Crystal record: Cs2SnICl5 (I4mm)

This crystal was derived from Cs2SnI6 (Fm-3m) by replacing 83.3% of the I by Cl in an ordered pattern.

How was it computed?
Structure relaxed by PBE in the program VASP. Also run on that structure: the hybrid B3LYP (VASP) and rSCAN (GPAW). Relaxed separately: the machine-learned potential PET-OMat-S.

Computing times, on virtual CPUs of a shared server
Method | k-points | One run
PBE (VASP) | 4×4×4 | not given
rSCAN (GPAW) | 4×4×4 | 36 min on 6 CPUs
B3LYP (VASP) | 2×2×2 | not given
PET-OMat-S | n/a | under 1 s on 1 CPU
One run is the wall time to compute the 9-atom cell from scratch, at fixed geometry with those k-points, plus any analysis of its bands, orbitals and charges, which differs between methods.

Spin-orbit coupling is left out of the properties listed below, though the crystal holds I. The formation energy's elemental references include the I2 molecule.

Where are the atoms?
Tetragonal, I4mm (No. 107), with a = 7.925 Å, c = 10.660 Å
Sn 2a (0, 0, 0.9962)
Cl 2a (0, 0, 0.7650), 8c (0.278, 0.278, 0.4960)
I 2a (0, 0, 0.2642)
Cs 4b (0, 1/2, 0.2453)

Sn has 5 Cl at 2.46 to 2.49 and 1 I at 2.86 Å.

What is known of its stability?
At 0 K, PET-OMat-S finds no imaginary vibration in a supercell of 72 atoms.

What does the calculation predict?
Property | Method and value
Band gap (eV) | PBE gives 1.69, B3LYP gives 2.95, rSCAN gives 2.01
Formation energy (eV/atom) | PBE gives −1.461, PET-OMat-S gives −1.600
Volume per atom (Å³) | PBE gives 37.20, PET-OMat-S gives 37.39
Bulk modulus (GPa) | PET-OMat-S gives 8
Harmonic-mean electron mass (m_e) | PBE gives 0.566
Harmonic-mean hole mass (m_e) | PBE gives 1.28

In PBE the gap is direct; the valence edge is mainly I p and Cl p; the conduction edge is mainly Sn s and Cl p.